Relaxed structures: CaAl2Si2

One point defect at a time was put into CaAl2Si2: Si vacancy; Ca vacancy; Al interstitial. The perfect cell has 30 atoms. Its lattice was held, and the atoms relaxed.

CaAl2Si2 (P63/mmc), relaxed in r2SCAN:
{"group": "P6_3/mmc", "cell": {"a": 4.144, "c": 14.204}, "sites": [["Al", "4f", "1/3", "2/3", 0.5651], ["Ca", "2b", 0, 0, 0.25], ["Si", "4f", "1/3", "2/3", 0.1163]]}

CaAl2Si2 (P63/mmc), relaxed in PBEsol:
{"group": "P6_3/mmc", "cell": {"a": 4.135, "c": 13.958}, "sites": [["Al", "4f", "1/3", "2/3", 0.0664], ["Ca", "2b", 0, 0, 0.25], ["Si", "4f", "1/3", "2/3", 0.6186]]}

CaAl2Si2 (P63/mmc), relaxed in r2SCAN+rVV10:
{"group": "P6_3/mmc", "cell": {"a": 4.139, "c": 14.141}, "sites": [["Al", "4f", "1/3", "2/3", 0.5654], ["Ca", "2b", 0, 0, 0.25], ["Si", "4f", "1/3", "2/3", 0.1167]]}

A neutral Si vacancy in CaAl2Si2 (P63/mmc), 30-atom cell, relaxed in r2SCAN:
{"group": "P31m", "cell": {"a": 7.178, "c": 14.204}, "sites": [["Al", "1a", 0, 0, 0.5547], ["Al", "1a", 0, 0, 0.938], ["Al", "2b", "1/3", "2/3", 0.562], ["Al", "2b", "1/3", "2/3", 0.936], ["Al", "3c", 0, 0.3251, 0.4343], ["Al", "3c", 0, 0.3316, 0.0672], ["Ca", "3c", 0, 0.6578, 0.2494], ["Ca", "3c", 0, 0.6686, 0.7518], ["Si", "1a", 0, 0, 0.1239], ["Si", "2b", "1/3", "2/3", 0.1162], ["Si", "2b", "1/3", "2/3", 0.3839], ["Si", "3c", 0, 0.3276, 0.6135], ["Si", "3c", 0, 0.3316, 0.8858]]}

A neutral Si vacancy in CaAl2Si2 (P63/mmc), 30-atom cell, relaxed in PBEsol:
{"group": "P31m", "cell": {"a": 7.162, "c": 13.958}, "sites": [["Al", "1a", 0, 0, 0.5585], ["Al", "1a", 0, 0, 0.9363], ["Al", "2b", "1/3", "2/3", 0.5636], ["Al", "2b", "1/3", "2/3", 0.9344], ["Al", "3c", 0, 0.3199, 0.4325], ["Al", "3c", 0, 0.332, 0.0679], ["Ca", "3c", 0, 0.6594, 0.2489], ["Ca", "3c", 0, 0.6676, 0.7517], ["Si", "1a", 0, 0, 0.1249], ["Si", "2b", "1/3", "2/3", 0.1186], ["Si", "2b", "1/3", "2/3", 0.3827], ["Si", "3c", 0, 0.3275, 0.6157], ["Si", "3c", 0, 0.3319, 0.8833]]}

A neutral Si vacancy in CaAl2Si2 (P63/mmc), 30-atom cell, relaxed in r2SCAN+rVV10:
{"group": "P31m", "cell": {"a": 7.168, "c": 14.141}, "sites": [["Al", "1a", 0, 0, 0.5553], ["Al", "1a", 0, 0, 0.9377], ["Al", "2b", "1/3", "2/3", 0.5623], ["Al", "2b", "1/3", "2/3", 0.9357], ["Al", "3c", 0, 0.3241, 0.4339], ["Al", "3c", 0, 0.3317, 0.0673], ["Ca", "3c", 0, 0.6585, 0.2495], ["Ca", "3c", 0, 0.6683, 0.7517], ["Si", "1a", 0, 0, 0.1242], ["Si", "2b", "1/3", "2/3", 0.1167], ["Si", "2b", "1/3", "2/3", 0.3837], ["Si", "3c", 0, 0.3276, 0.6139], ["Si", "3c", 0, 0.3316, 0.8853]]}

A neutral Ca vacancy in CaAl2Si2 (P63/mmc), 30-atom cell, relaxed in r2SCAN:
{"group": "P-62m", "cell": {"a": 7.178, "c": 14.204}, "sites": [["Al", "6i", 0, 0.3339, 0.3191], ["Al", "6i", 0, 0.665, 0.1869], ["Ca", "1a", 0, 0, 0], ["Ca", "2c", "1/3", "2/3", 0], ["Ca", "2d", "1/3", "2/3", 0.5], ["Si", "6i", 0, 0.3321, 0.1337], ["Si", "6i", 0, 0.6696, 0.3685]]}

A neutral Ca vacancy in CaAl2Si2 (P63/mmc), 30-atom cell, relaxed in PBEsol:
{"group": "P-62m", "cell": {"a": 7.162, "c": 13.958}, "sites": [["Al", "6i", 0, 0.336, 0.3209], ["Al", "6i", 0, 0.6657, 0.1867], ["Ca", "1a", 0, 0, 0], ["Ca", "2c", "1/3", "2/3", 0], ["Ca", "2d", "1/3", "2/3", 0.5], ["Si", "6i", 0, 0.3326, 0.1321], ["Si", "6i", 0, 0.6722, 0.3729]]}

A neutral Ca vacancy in CaAl2Si2 (P63/mmc), 30-atom cell, relaxed in r2SCAN+rVV10:
{"group": "P-62m", "cell": {"a": 7.168, "c": 14.141}, "sites": [["Al", "6i", 0, 0.3344, 0.3197], ["Al", "6i", 0, 0.6652, 0.187], ["Ca", "1a", 0, 0, 0], ["Ca", "2c", "1/3", "2/3", 0], ["Ca", "2d", "1/3", "2/3", 0.5], ["Si", "6i", 0, 0.3323, 0.1335], ["Si", "6i", 0, 0.6704, 0.3696]]}

A neutral Al interstitial in CaAl2Si2 (P63/mmc), 30-atom cell, relaxed in r2SCAN:
{"group": "P-31m", "cell": {"a": 7.178, "c": 14.204}, "sites": [["Al", "1a", 0, 0, 0], ["Al", "6k", 0, 0.3332, 0.565], ["Al", "6k", 0, 0.3531, 0.9324], ["Ca", "2e", 0, 0, 0.2522], ["Ca", "4h", "1/3", "2/3", 0.2495], ["Si", "6k", 0, 0.3196, 0.1128], ["Si", "6k", 0, 0.3337, 0.3836]]}

A neutral Al interstitial in CaAl2Si2 (P63/mmc), 30-atom cell, relaxed in PBEsol:
{"group": "P-31m", "cell": {"a": 7.162, "c": 13.958}, "sites": [["Al", "1a", 0, 0, 0], ["Al", "6k", 0, 0.3332, 0.5664], ["Al", "6k", 0, 0.3548, 0.9307], ["Ca", "2e", 0, 0, 0.2523], ["Ca", "4h", "1/3", "2/3", 0.2494], ["Si", "6k", 0, 0.3179, 0.1149], ["Si", "6k", 0, 0.3338, 0.3813]]}

A neutral Al interstitial in CaAl2Si2 (P63/mmc), 30-atom cell, relaxed in r2SCAN+rVV10:
{"group": "P-31m", "cell": {"a": 7.168, "c": 14.141}, "sites": [["Al", "1a", 0, 0, 0], ["Al", "6k", 0, 0.3332, 0.5653], ["Al", "6k", 0, 0.3533, 0.9321], ["Ca", "2e", 0, 0, 0.2521], ["Ca", "4h", "1/3", "2/3", 0.2494], ["Si", "6k", 0, 0.3194, 0.1132], ["Si", "6k", 0, 0.3337, 0.3831]]}
